Relaxed structures: C

Biaxial strain was applied to pure C in the (0001) plane. Positive strain is tensile. The atoms and the rest of the lattice relaxed, so that the only stress is the imposed one.

C (P63/mmc), -1% biaxial strain in the (0001) plane, relaxed in r2SCAN+rVV10 (VASP):
{"group": "P6_3/mmc", "cell": {"a": 2.433, "c": 6.656}, "sites": [["C", "2b", 0, 0, 0.25], ["C", "2c", "1/3", "2/3", 0.25]]}

C (P63/mmc), -1% biaxial strain in the (0001) plane, relaxed in LDA (GPAW):
{"group": "P6_3/mmc", "cell": {"a": 2.421, "c": 6.608}, "sites": [["C", "2b", 0, 0, 0.25], ["C", "2c", "1/3", "2/3", 0.25]]}

C (P63/mmc), -0.5% biaxial strain in the (0001) plane, relaxed in r2SCAN+rVV10 (VASP):
{"group": "P6_3/mmc", "cell": {"a": 2.445, "c": 6.664}, "sites": [["C", "2b", 0, 0, 0.25], ["C", "2c", "1/3", "2/3", 0.25]]}

C (P63/mmc), -0.5% biaxial strain in the (0001) plane, relaxed in LDA (GPAW):
{"group": "P6_3/mmc", "cell": {"a": 2.433, "c": 6.615}, "sites": [["C", "2b", 0, 0, 0.25], ["C", "2c", "1/3", "2/3", 0.25]]}

C (P63/mmc), +0.5% biaxial strain in the (0001) plane, relaxed in r2SCAN+rVV10 (VASP):
{"group": "P6_3/mmc", "cell": {"a": 2.47, "c": 6.679}, "sites": [["C", "2b", 0, 0, 0.25], ["C", "2c", "1/3", "2/3", 0.25]]}

C (P63/mmc), +0.5% biaxial strain in the (0001) plane, relaxed in LDA (GPAW):
{"group": "P6_3/mmc", "cell": {"a": 2.458, "c": 6.628}, "sites": [["C", "2b", 0, 0, 0.25], ["C", "2c", "1/3", "2/3", 0.25]]}

C (P63/mmc), +1% biaxial strain in the (0001) plane, other dimensions held, relaxed in r2SCAN+rVV10 (VASP):
{"group": "P6_3/mmc", "cell": {"a": 2.482, "c": 6.669}, "sites": [["C", "2b", 0, 0, 0.25], ["C", "2c", "1/3", "2/3", 0.25]]}

C (P63/mmc), +1% biaxial strain in the (0001) plane, other dimensions held, relaxed in LDA (GPAW):
{"group": "P6_3/mmc", "cell": {"a": 2.47, "c": 6.621}, "sites": [["C", "2b", 0, 0, 0.25], ["C", "2c", "1/3", "2/3", 0.25]]}
